Computed properties of TlGaGe2Te2 (R3m)

The starting structure is that of GaGeTe (R-3m), with half of the Ga replaced by Tl in one ordered arrangement.

VASP relaxed the cell in PBE+D3(BJ), with PBE PAW potentials (Ga_d, Ge_d, Te, Tl_d), a 500 eV cutoff, Gaussian smearing of 0.02 eV. A copy was also relaxed with the machine-learned potential PET-MAD-S 1.6+D3(BJ).

Computing times, on virtual CPUs of a shared server
Method | k-points | One run
PBE+D3(BJ) (VASP) | 7×7×7 | 4.5 min on 1 CPU
r2SCAN+rVV10 (VASP) | 7×7×7 | 8.2 min on 1 CPU
PET-MAD-S 1.6+D3(BJ) | n/a | under 1 s on 1 CPU
One run is the wall time to compute the 6-atom cell from scratch, at fixed geometry with those k-points, plus any analysis of its bands, orbitals and charges, which differs between methods.

A review of the runs doubts the band gap from r2SCAN+rVV10, as the k-points may have missed a band edge, or a crossing of bands.

{"space_group": "R3m (No. 160, hexagonal axes)", "abc_angstrom": [4.164, 4.164, 35.387], "angles": [90, 90, 120], "sites": [["Ga", "3a", 0, 0, 0.7503], ["Ge", "3a", 0, 0, 0.6809], ["Ge", "3a", 0, 0, 0.3265], ["Te", "3a", 0, 0, 0.8729], ["Te", "3a", 0, 0, 0.1184], ["Tl", "3a", 0, 0, 0.251]]}

Tl has 1 Ge at 2.67 and 3 Te at 2.88 Å; Ga has 1 Ge at 2.46 and 3 Te at 2.70 Å.

At 0 K, local-orbital LDA in the program CP2K finds no imaginary vibration at the zone centre.

Property | PBE+D3(BJ) | PET-MAD-S 1.6+D3(BJ)
Formation energy (eV/atom) | −0.068 | −0.165
Volume per atom (Å³) | 29.52 | 29.61
Bulk modulus (GPa) | n/a | 31
Shear modulus (GPa) | n/a | 18
Highest TO phonon at Γ (cm⁻¹) | n/a | 276

It has no band gap in PBE+D3(BJ).